Computed properties of Sc6AlInN8 (Pm)

Sc6AlInN8 was built from Sc3InN4 (P21/m; itself made from ScN by substitution) by replacing 50% of the In by Al in an ordered pattern.

How was it computed?
Structure relaxed by PBE in the program VASP. Also run on that structure: the hybrid B3LYP (VASP).

Computing times, on virtual CPUs of a shared server
Method | k-points | One run
PBE (VASP) | 5×8×2 | 2.8 min on 2 CPUs
B3LYP (VASP) | 3×4×1 | 10 min on 4 CPUs
One run is the wall time to compute the 16-atom cell from scratch, at fixed geometry with those k-points, plus any analysis of its bands, orbitals and charges, which differs between methods.

The B3LYP k-mesh misses a band edge, which was reached by a step of 0.70 eV along the PBE bands.

Where are the atoms?
The crystal is monoclinic (Pm). Its primitive cell in POSCAR format:
Sc6AlInN8
1.0
5.4962 0 0.0029
0 3.1855 0
-1.7615 0 10.3896
N Sc Al In
8 6 1 1
Direct
0.4907 0.25 0.2565
0.0052 0.75 0.2522
0.7392 0.75 0.4895
0.2493 0.25 0.4877
0.0143 0.25 0.7504
0.4957 0.75 0.7552
0.2513 0.75 0.0031
0.7512 0.25 0.0019
0.126 0.25 0.1292
0.6231 0.75 0.1294
0.8719 0.25 0.3749
0.1326 0.75 0.6224
0.8776 0.75 0.8769
0.3767 0.25 0.8774
0.3696 0.75 0.3711
0.6257 0.25 0.6222

What does the calculation predict?
Property | Method and value
Band gap (eV) | PBE gives 0.60, B3LYP gives 2.11
Formation energy (eV/atom) | PBE gives −1.486
Volume per atom (Å³) | PBE gives 11.37

In PBE the gap is nearly direct; the valence edge is mainly N p; the conduction edge is mainly Sc d. PBE in the program GPAW has no result, as it didn't converge within the allowed steps. PBEsol in the program GPAW has no result, as it didn't converge within the allowed steps.

What is known of its stability?
At 0 K, the machine-learned potential PET-OMat-S+D3(BJ) finds no imaginary vibration in a supercell of 64 atoms. Its PBE energy of mixing from Sc3InN4 and Sc3AlN4 in the P21/m structure is +16 meV/atom.